Relaxed structures: BaCaTi2O6

In BaCaTi2O6, every Ca atom was replaced by Sr, Sn or Pb. Each began in the structure of BaCaTi2O6, and the atoms and the lattice relaxed within its symmetry.

BaCaTi2O6 (Amm2), relaxed in RPBE (VASP):
{"group": "Amm2", "cell": {"a": 7.881, "b": 5.717, "c": 5.851}, "sites": [["Ba", "2b", 0.5, 0, 0.0065], ["Ca", "2a", 0, 0, 0.0605], ["O", "2a", 0, 0, 0.464], ["O", "2b", 0.5, 0, 0.4846], ["O", "8f", 0.238, 0.2481, 0.7248], ["Ti", "4c", 0.2428, 0, 0.5225]]}

BaSrTi2O6 (Amm2), relaxed in RPBE (VASP):
{"group": "Amm2", "cell": {"a": 7.95, "b": 5.771, "c": 5.834}, "sites": [["Ba", "2b", 0.5, 0, 0.0082], ["O", "2a", 0, 0, 0.4754], ["O", "2b", 0.5, 0, 0.4857], ["O", "8f", 0.2425, 0.2438, 0.7308], ["Sr", "2a", 0, 0, 0.0203], ["Ti", "4c", 0.2454, 0, 0.5236]]}

BaSnTi2O6 (Amm2), unstable to distortion according to a learned potential, relaxed in PBE (GPAW):
{"group": "Amm2", "cell": {"a": 7.819, "b": 5.755, "c": 5.957}, "sites": [["Ba", "2b", 0.5, 0, 0.0042], ["O", "2a", 0, 0, 0.4535], ["O", "2b", 0.5, 0, 0.481], ["O", "8f", 0.2467, 0.2479, 0.7195], ["Sn", "2a", 0, 0, 0.089], ["Ti", "4c", 0.2482, 0, 0.527]]}

BaSnTi2O6 (Amm2), unstable to distortion according to a learned potential, relaxed in RPBE (VASP) (doubtful: it relaxed to a cell whose proportions differ from the given one's by over 8%):
{"group": "Amm2", "cell": {"a": 7.706, "b": 5.921, "c": 6.298}, "sites": [["Ba", "2b", 0.5, 0, 0.0131], ["O", "2a", 0, 0, 0.4477], ["O", "2b", 0.5, 0, 0.4721], ["O", "8f", 0.2473, 0.2425, 0.7125], ["Sn", "2a", 0, 0, 0.1046], ["Ti", "4c", 0.2489, 0, 0.5362]]}

BaPbTi2O6 (Amm2), relaxed in RPBE (VASP):
{"group": "Amm2", "cell": {"a": 7.866, "b": 5.854, "c": 6.06}, "sites": [["Ba", "2b", 0.5, 0, 0.0104], ["O", "2a", 0, 0, 0.4606], ["O", "2b", 0.5, 0, 0.478], ["O", "8f", 0.2481, 0.243, 0.7203], ["Pb", "2a", 0, 0, 0.069], ["Ti", "4c", 0.2483, 0, 0.5303]]}

BaSrTi2O6 (Amm2), held on the lattice of BaCaTi2O6, relaxed in r2SCAN (VASP):
{"group": "Amm2", "cell": {"a": 7.819, "b": 5.577, "c": 5.615}, "sites": [["Ba", "2b", 0.5, 0, 0], ["O", "2a", 0, 0, 0.4871], ["O", "2b", 0.5, 0, 0.4921], ["O", "8f", 0.242, 0.2485, 0.7402], ["Sr", "2a", 0, 0, 0.0042], ["Ti", "4c", 0.2455, 0, 0.5079]]}

BaSrTi2O6 (Amm2), held on the lattice of BaCaTi2O6, relaxed in RPBE (VASP):
{"group": "Amm2", "cell": {"a": 7.875, "b": 5.722, "c": 5.856}, "sites": [["Ba", "2b", 0.5, 0, 0.008], ["O", "2a", 0, 0, 0.4746], ["O", "2b", 0.5, 0, 0.4847], ["O", "8f", 0.2425, 0.2444, 0.7314], ["Sr", "2a", 0, 0, 0.0203], ["Ti", "4c", 0.2456, 0, 0.5232]]}
